Relaxed structures: LaBi2Pb

In LaBi2Pb, every La atom was replaced by Ca, Y or Ba. Each began in the structure of LaBi2Pb, and the atoms and the lattice relaxed within its symmetry.

LaBi2Pb (P4/mmm), relaxed in PBEsol (VASP):
{"group": "P4/mmm", "cell": {"a": 5.093, "c": 4.608}, "sites": [["Bi", "2e", 0, 0.5, 0.5], ["La", "1a", 0, 0, 0], ["Pb", "1c", 0.5, 0.5, 0]]}

LaBi2Pb (P4/mmm), relaxed in WC (GPAW):
{"group": "P4/mmm", "cell": {"a": 5.103, "c": 4.609}, "sites": [["Bi", "2e", 0, 0.5, 0.5], ["La", "1a", 0, 0, 0], ["Pb", "1c", 0.5, 0.5, 0]]}

LaBi2Pb (P4/mmm), relaxed in r2SCAN+rVV10 (VASP):
{"group": "P4/mmm", "cell": {"a": 5.183, "c": 4.589}, "sites": [["Bi", "2e", 0, 0.5, 0.5], ["La", "1a", 0, 0, 0], ["Pb", "1c", 0.5, 0.5, 0]]}

LaBi2Pb (P4/mmm), relaxed in BLYP (SIESTA):
{"group": "P4/mmm", "cell": {"a": 5.498, "c": 4.633}, "sites": [["Bi", "2e", 0, 0.5, 0.5], ["La", "1a", 0, 0, 0], ["Pb", "1c", 0.5, 0.5, 0]]}

CaBi2Pb (P4/mmm), relaxed in WC (GPAW):
{"group": "P4/mmm", "cell": {"a": 5.037, "c": 4.67}, "sites": [["Bi", "2e", 0, 0.5, 0.5], ["Ca", "1a", 0, 0, 0], ["Pb", "1c", 0.5, 0.5, 0]]}

CaBi2Pb (P4/mmm), relaxed in BLYP (SIESTA):
{"group": "P4/mmm", "cell": {"a": 5.359, "c": 4.742}, "sites": [["Bi", "2e", 0, 0.5, 0.5], ["Ca", "1a", 0, 0, 0], ["Pb", "1c", 0.5, 0.5, 0]]}

YBi2Pb (P4/mmm), unstable to distortion according to a learned potential, relaxed in WC (GPAW):
{"group": "P4/mmm", "cell": {"a": 5.148, "c": 4.337}, "sites": [["Bi", "2e", 0, 0.5, 0.5], ["Pb", "1c", 0.5, 0.5, 0], ["Y", "1a", 0, 0, 0]]}

YBi2Pb (P4/mmm), unstable to distortion according to a learned potential, relaxed in BLYP (SIESTA) (doubtful: it relaxed to a cell whose proportions differ from the given one's by over 8%):
{"group": "P4/mmm", "cell": {"a": 5.516, "c": 4.324}, "sites": [["Bi", "2e", 0, 0.5, 0.5], ["Pb", "1c", 0.5, 0.5, 0], ["Y", "1a", 0, 0, 0]]}

BaBi2Pb (P4/mmm), unstable to distortion according to a learned potential, relaxed in WC (GPAW):
{"group": "P4/mmm", "cell": {"a": 5.121, "c": 4.972}, "sites": [["Ba", "1a", 0, 0, 0], ["Bi", "2e", 0, 0.5, 0.5], ["Pb", "1c", 0.5, 0.5, 0]]}

BaBi2Pb (P4/mmm), unstable to distortion according to a learned potential, relaxed in r2SCAN+rVV10 (VASP):
{"group": "P4/mmm", "cell": {"a": 5.178, "c": 4.978}, "sites": [["Ba", "1a", 0, 0, 0], ["Bi", "2e", 0, 0.5, 0.5], ["Pb", "1c", 0.5, 0.5, 0]]}

BaBi2Pb (P4/mmm), unstable to distortion according to a learned potential, relaxed in BLYP (SIESTA):
{"group": "P4/mmm", "cell": {"a": 5.5, "c": 5.077}, "sites": [["Ba", "1a", 0, 0, 0], ["Bi", "2e", 0, 0.5, 0.5], ["Pb", "1c", 0.5, 0.5, 0]]}

CaBi2Pb (P4/mmm), held on the lattice of LaBi2Pb, relaxed in PBEsol (VASP):
{"group": "P4/mmm", "cell": {"a": 5.093, "c": 4.608}, "sites": [["Bi", "2e", 0, 0.5, 0.5], ["Ca", "1a", 0, 0, 0], ["Pb", "1c", 0.5, 0.5, 0]]}

CaBi2Pb (P4/mmm), held on the lattice of LaBi2Pb, relaxed in WC (GPAW):
{"group": "P4/mmm", "cell": {"a": 5.103, "c": 4.61}, "sites": [["Bi", "2e", 0, 0.5, 0.5], ["Ca", "1a", 0, 0, 0], ["Pb", "1c", 0.5, 0.5, 0]]}

CaBi2Pb (P4/mmm), held on the lattice of LaBi2Pb, relaxed in BLYP (SIESTA):
{"group": "P4/mmm", "cell": {"a": 5.497, "c": 4.634}, "sites": [["Bi", "2e", 0, 0.5, 0.5], ["Ca", "1a", 0, 0, 0], ["Pb", "1c", 0.5, 0.5, 0]]}
